Computed properties of ZrNi2Ag3 (P6/mmm)

ZrNi2Ag3 was derived from ZrNi2Zn3 (P6/mmm) by replacing Zn by Ag.

How was it computed?
The geometry is from r2SCAN (500 eV cutoff) under symmetry constraints. Values from the hybrid HSE06, PBEsol and the machine-learned potential PET-OMat-S follow a separate relaxation.

Computing times, on virtual CPUs of a shared AMD EPYC server
Method | k-points | One run
r2SCAN | 10×10×10 | 54 s on 1 CPU
PBEsol | 10×10×10 | 46 s on 1 CPU
r2SCAN+rVV10 | 10×10×10 | 36 s on 1 CPU
HSE06 | 8×8×8 | 38 s on 8 CPUs
HSE03 | 8×8×8 | 39 s on 8 CPUs
PET-OMat-S | n/a | under 1 s on 1 CPU
PBEsol+DMFT (w2dynamics) | 10×10×10 | not given
One run is the wall time to compute the 6-atom cell from scratch, at fixed geometry with those k-points, plus any analysis of its bands, orbitals and charges, which differs between methods. DMFT's k-points and times are for primitive cells, which can have fewer atoms, and one run covers its bands and all the iterations of its loop.

A machine-learned potential finds that this structure, once disturbed, distorts and gains at least 163 meV per atom. The properties listed below are for a state with no moment on Ni. HSE06 tends to make a metal's bands too wide and its moments too large, so a GGA is often nearer to measurement. The density of states is a broadened average over interpolated bands, and can be 20% or more from the value at the Fermi level itself.

Where are the atoms?
The crystal is hexagonal, P6/mmm (No. 191), with a = 5.158 Å, c = 4.307 Å. Its sites are Ni 2c (1/3, 2/3, 0); Ag 3g (0, 1/2, 1/2); Zr 1a (0, 0, 0).

What does the calculation predict?
Property | Method and value
Formation energy (eV/atom) | r2SCAN gives 0.224, HSE06 gives 0.266, PBEsol gives 0.171, PET-OMat-S gives 0.170
Volume per atom (Å³) | r2SCAN gives 16.54, HSE06 gives 16.70, PBEsol gives 16.18, PET-OMat-S gives 16.90
Bulk modulus (GPa) | PBEsol gives 145, PET-OMat-S gives 121
Density of states at E_F (states/eV per atom) | r2SCAN gives 0.61, HSE06 gives 0.45, PBEsol gives 0.66
Shear modulus (GPa) | PBEsol gives 53, PET-OMat-S gives 44
Debye temperature from elasticity (K) | PBEsol gives 318, PET-OMat-S gives 292

It has no band gap in r2SCAN, and the states at the Fermi level are mainly Zr d and Ni d. It has none in HSE06 or HSE03 either. Dynamical mean-field theory (PBEsol+DMFT in w2dynamics; U = 8.5 eV and J = 0.93 eV on Ni d) describes the paramagnet at 600 K. Such results depend on U and J. The paramagnet is a Fermi liquid. It has a mass enhancement of 1.3 and no large unscreened d moment.

What is known of its stability?
At 0 K, r2SCAN finds it unstable, with imaginary vibration at the zone centre (down to 74i cm⁻¹). In r2SCAN it is unstable against its elements.